Trigonal ZrTaSiN from first principles

This crystal was derived from ZrNbSiN (R3m; itself made from ZrTaCN by substitution) by replacing Nb by Ta.

LDA: plane-wave DFT, gave the structure
MACE-MPA-0: machine-learned potential, relaxed for itself
r2SCAN: meta-GGA DFT, relaxed for itself

Computing times, on virtual CPUs of a shared Intel Xeon (Granite Rapids) server
Method | k-points | One run
LDA | 12×12×12 | 2 min on 1 CPU
r2SCAN | 12×12×12 | 2.4 min on 1 CPU
MACE-MPA-0 | n/a | under 1 s on 1 CPU
One run is the wall time to compute the 4-atom cell from scratch, at fixed geometry with those k-points, plus any analysis of its bands, orbitals and charges, which differs between methods.

A machine-learned potential finds that this structure, once disturbed, distorts and gains at least 50 meV per atom. The density of states is a broadened average over interpolated bands, and can be 20% or more from the value at the Fermi level itself. The Fermi velocity is from interpolated bands, which at times puts it 10 to 20% too low.

The crystal is trigonal (R3m). Its primitive cell in POSCAR format:
ZrTaSiN
1.0
-3.2366 0 0
1.6183 -2.803 0
1.6183 0.9343 6.2194
N Si Zr Ta
1 1 1 1
Direct
0.9902 0.4951 0.4853
0.0106 0.0053 0.0159
0.4563 0.2282 0.6845
0.5429 0.7714 0.3143

At 0 K, LDA finds no imaginary vibration at the zone centre, though MACE-MPA-0 finds it unstable, with imaginary vibration in a supercell of 16 atoms (down to 91i cm⁻¹).

Property | LDA | MACE-MPA-0 | r2SCAN
Formation energy (eV/atom) | −1.003 | −0.767 | −0.823
Volume per atom (Å³) | 14.11 | 14.66 | 14.67
Bulk modulus (GPa) | n/a | 129 | n/a
Density of states at E_F (states/eV per atom) | 0.41 | n/a | 0.23
Highest phonon at Γ (cm⁻¹) | 554 | 343 | n/a
Mean Fermi velocity (10⁵ m/s) | 4.3 | n/a | 3.7

It has no band gap in LDA, and the states at the Fermi level are mainly Ta d and Zr d.